Crystal record: CaZnSb2 (I4/mmm)

CaZnSb2 was derived from CaMgSb2 (Imm2) by replacing Mg by Zn.

Method
The geometry is from PBEsol (our DFT code, 420 eV cutoff) under symmetry constraints. Values from the machine-learned potential PET-OMAD-S, r2SCAN (our DFT code) and the hybrid TPSSh (VASP) follow a separate relaxation.

Computing times, on virtual CPUs of a shared AMD EPYC server
Method | k-points | One run
PBEsol (our DFT code) | 9×9×9 | 73 s on 1 CPU
r2SCAN (our DFT code) | 9×9×9 | 58 s on 1 CPU
HSE06 (VASP) | 8×8×8 | not given
TPSSh (VASP) | 4×4×4 | not given
PET-OMAD-S | n/a | under 1 s on 1 CPU
One run is the wall time to compute the 8-atom cell from scratch, at fixed geometry with those k-points, plus any analysis of its bands, orbitals and charges, which differs between methods. HSE06 (VASP) takes its exact exchange from every second k-point along each axis. Semilocal runs correct the energies, forces and stresses of TPSSh (VASP) for a coarse k-mesh, and a single run's time leaves them out.

TPSSh is a global hybrid on the meta-GGA TPSS.

Structure
The crystal is tetragonal (I4/mmm). Its primitive cell in extended XYZ format, in Å:
8
Lattice="-4.2843 0 0 0 0 -4.2843 2.1422 -10.7071 -2.1422" pbc="T T T"
Zn -2.142 -5.354 -4.264
Zn 0 -5.354 -2.122
Ca -2.142 -8.21 -2.122
Ca 0 -2.497 -4.264
Sb 0 0 -2.122
Sb -2.142 0 -4.264
Sb -2.142 -3.626 -2.122
Sb 0 -7.082 -4.264

Properties
Formation energy (eV/atom): PBEsol gives −0.524, PET-OMAD-S gives −0.526, r2SCAN gives −0.603
Volume per atom (Å³): PBEsol gives 24.57, PET-OMAD-S gives 24.55, r2SCAN gives 25.84, TPSSh gives 25.33
Bulk modulus (GPa): PBEsol gives 45, PET-OMAD-S gives 45, r2SCAN gives 44
Shear modulus (GPa): PBEsol gives 26, PET-OMAD-S gives 26, r2SCAN gives 25
Debye temperature from elasticity (K): PBEsol gives 238, PET-OMAD-S gives 241, r2SCAN gives 235
Highest TO phonon at Γ (cm⁻¹): PBEsol gives 192, PET-OMAD-S gives 196, r2SCAN gives 197

It has no band gap in PBEsol. It has none in HSE06 either.

Stability
At 0 K, PBEsol finds it unstable, with imaginary vibration at the zone centre (down to 44i cm⁻¹).